Crystal record: Ga2STe2 (I41md)

This crystal was modelled from In2STe2 (I41md) by replacing In by Ga.

Our DFT code relaxed the cell in HSE06, with our DFT code's soft PAW datasets, plane waves to 420 eV, Gaussian smearing of 0.02 eV. That geometry also served for SCAN (GPAW). A copy was also relaxed with r2SCAN (our DFT code) and the machine-learned potential MACE-MPA-0.

Computing times, on virtual CPUs of a shared AMD EPYC server
Method | k-points | One run
HSE06 (our DFT code) | 4×4×4 | 72 s on 4 CPUs
HSE06 (VASP) | 2×2×2 | not given
r2SCAN (our DFT code) | 4×4×4 | 58 s on 1 CPU
SCAN (GPAW) | 4×4×4 | not given
MS-PBEl (VASP) | 4×4×4 | not given
DD-PBE0 (VASP) | 2×2×2 | not given
MACE-MPA-0 | n/a | under 1 s on 1 CPU
One run is the wall time to compute the 10-atom cell from scratch, at fixed geometry with those k-points, plus any analysis of its bands, orbitals and charges, which differs between methods. One run of DD-PBE0 (VASP) leaves out the run for its permittivity. Semilocal runs correct the energies, forces and stresses of HSE06 (VASP) for a coarse k-mesh, and a single run's time leaves them out.

A machine-learned potential finds that this structure, once disturbed, distorts and gains at least 8 meV per atom. Spin-orbit coupling is left out of the properties listed below, though the crystal holds Te. The formation energy's elemental references include the S8 molecule.

{"space_group": "I41md (No. 109)", "abc_angstrom": [7.453, 7.453, 12.45], "angles": [90, 90, 90], "sites": [["S", "4a", 0, 0, 0.4025], ["Ga", "8b", 0.2541, 0, 0.4995], ["Te", "8b", 0.256, 0, 0.7109]]}

Ga has 1 S at 2.25 and 3 Te at 2.63 to 2.69 Å.

Band gap (eV): HSE06 gives 1.67, r2SCAN gives 1.23, SCAN gives 1.15
Formation energy (eV/atom): HSE06 gives −0.478, r2SCAN gives −0.456, MACE-MPA-0 gives −0.394
Volume per atom (Å³): HSE06 gives 34.58, r2SCAN gives 34.36, MACE-MPA-0 gives 35.02
Harmonic-mean electron mass (m_e): r2SCAN gives 0.426
Harmonic-mean hole mass (m_e): r2SCAN gives 0.29
Highest TO phonon at Γ (cm⁻¹): MACE-MPA-0 gives 338

In HSE06 the gap is indirect; the valence edge is mainly Te p; the conduction edge is mainly Ga s and Te p.

At 0 K, PBEsol in our DFT code finds it unstable against strain, though local-orbital LDA in the program CP2K finds no imaginary vibration at the zone centre.